Relaxed structures: WMo

The amount of Zr in WMo was varied, by putting it in place of one W atom (next to 4 Mo and 4 W) in cells of 32, 16 and 8 atoms. In each cell the atoms and the lattice relaxed.

Zr substituting for W (next to 4 Mo and 4 W) in WMo (Pmmm), 6.25% Zr, relaxed in PBEsol (VASP):
{"group": "Fmmm", "cell": {"a": 8.904, "b": 12.617, "c": 17.841}, "sites": [["Mo", "8c", 0, 0.25, 0.25], ["Mo", "8i", 0, 0, 0.2499], ["Mo", "16j", 0.25, 0.25, 0.1253], ["Mo", "16n", 0.249, 0, 0.3743], ["Mo", "16o", 0.2465, 0.1263, 0.5], ["W", "4b", 0, 0, 0.5], ["W", "8h", 0, 0.2485, 0.5], ["W", "16k", 0.25, 0.125, 0.25], ["W", "16m", 0, 0.1243, 0.3743], ["W", "16m", 0, 0.1273, 0.1269], ["Zr", "4a", 0, 0, 0]]}

Zr substituting for W (next to 4 Mo and 4 W) in WMo (Pmmm), 12.5% Zr, relaxed in PBEsol (VASP):
{"group": "Fmmm", "cell": {"a": 6.319, "b": 8.926, "c": 17.896}, "sites": [["Mo", "8e", 0.25, 0.25, 0], ["Mo", "8i", 0, 0, 0.2494], ["Mo", "16m", 0, 0.2498, 0.3739], ["W", "4a", 0, 0, 0], ["W", "8f", 0.25, 0.25, 0.25], ["W", "16n", 0.2469, 0, 0.1276], ["Zr", "4b", 0, 0, 0.5]]}

Zr substituting for W (next to 4 Mo and 4 W) in WMo (Pmmm), 25% Zr, relaxed in PBEsol (VASP):
8
Lattice="0 0 3.1712 -4.4824 0 0 0 -9.0389 0" pbc="T T T"
W -2.241 -6.675 0
W 0 -4.519 0
W -2.241 -2.363 0
Mo 0 0 0
Mo 0 -6.743 1.586
Mo -2.241 -4.519 1.586
Mo 0 -2.296 1.586
Zr -2.241 0 1.586
